Relaxed structures: Ge2Bi2Te5

Biaxial strain was applied to Ge2Bi2Te5 in the (010) plane. Positive strain is tensile. Indices refer to the conventional cell of the ordered crystal (Cm). The atoms and the rest of the lattice relaxed, so that the only stress is the imposed one.

Ge2Bi2Te5 (Cm), -2% biaxial strain in the (010) plane, relaxed in PBEsol (VASP):
{"group": "Cm", "cell": {"a": 13.279, "b": 6.107, "c": 9.374, "beta": 134.5}, "sites": [["Bi", "2a", 0.1874, 0.5, 0.8013], ["Bi", "2a", 0.3195, 0, 0.2141], ["Ge", "2a", 0.0865, 0, 0.3638], ["Ge", "2a", 0.4859, 0, 0.9844], ["Te", "2a", 0.1194, 0.5, 0.4067], ["Te", "2a", 0.2016, 0, 0.7936], ["Te", "2a", 0.3106, 0.5, 0.231], ["Te", "2a", 0.3893, 0, 0.6076], ["Te", "2a", 0.4997, 0.5, 0.9975]]}

Ge2Bi2Te5 (Cm), -1% biaxial strain in the (010) plane, relaxed in PBEsol (VASP):
{"group": "Cm", "cell": {"a": 13.415, "b": 6.103, "c": 9.47, "beta": 134.5}, "sites": [["Bi", "2a", 0.1844, 0.5, 0.7967], ["Bi", "2a", 0.3176, 0, 0.2124], ["Ge", "2a", 0.0854, 0, 0.3637], ["Ge", "2a", 0.487, 0, 0.9836], ["Te", "2a", 0.0009, 0, 0.0026], ["Te", "2a", 0.1161, 0.5, 0.4055], ["Te", "2a", 0.2072, 0, 0.7992], ["Te", "2a", 0.3108, 0.5, 0.2271], ["Te", "2a", 0.3905, 0, 0.6092]]}

Ge2Bi2Te5 (Cm), +1% biaxial strain in the (010) plane, relaxed in PBEsol (VASP):
{"group": "Cm", "cell": {"a": 13.686, "b": 6.092, "c": 9.661, "beta": 134.5}, "sites": [["Bi", "2a", 0.1788, 0.5, 0.7881], ["Bi", "2a", 0.3138, 0, 0.2081], ["Ge", "2a", 0.0822, 0, 0.3628], ["Ge", "2a", 0.4889, 0, 0.981], ["Te", "2a", 0.0039, 0, 0.0127], ["Te", "2a", 0.1098, 0.5, 0.4045], ["Te", "2a", 0.2178, 0, 0.8101], ["Te", "2a", 0.3112, 0.5, 0.2199], ["Te", "2a", 0.3936, 0, 0.6128]]}

Ge2Bi2Te5 (Cm), +2% biaxial strain in the (010) plane, relaxed in PBEsol (VASP):
{"group": "Cm", "cell": {"a": 13.821, "b": 6.085, "c": 9.756, "beta": 134.5}, "sites": [["Bi", "2a", 0.1763, 0.5, 0.7845], ["Bi", "2a", 0.312, 0, 0.2058], ["Ge", "2a", 0.0802, 0, 0.3618], ["Ge", "2a", 0.4896, 0, 0.9791], ["Te", "2a", 0.0056, 0, 0.0174], ["Te", "2a", 0.1069, 0.5, 0.4048], ["Te", "2a", 0.2227, 0, 0.8151], ["Te", "2a", 0.3114, 0.5, 0.2167], ["Te", "2a", 0.3953, 0, 0.6148]]}

Ge2Bi2Te5 (Cm), +2% biaxial strain in the (010) plane, other dimensions held, relaxed in PBEsol (VASP):
{"group": "Cm", "cell": {"a": 13.821, "b": 6.098, "c": 9.756, "beta": 134.5}, "sites": [["Bi", "2a", 0.1766, 0.5, 0.7848], ["Bi", "2a", 0.3121, 0, 0.2061], ["Ge", "2a", 0.0802, 0, 0.3616], ["Ge", "2a", 0.4894, 0, 0.9791], ["Te", "2a", 0.0055, 0, 0.0172], ["Te", "2a", 0.1068, 0.5, 0.4046], ["Te", "2a", 0.2225, 0, 0.8151], ["Te", "2a", 0.3115, 0.5, 0.2165], ["Te", "2a", 0.3956, 0, 0.6151]]}
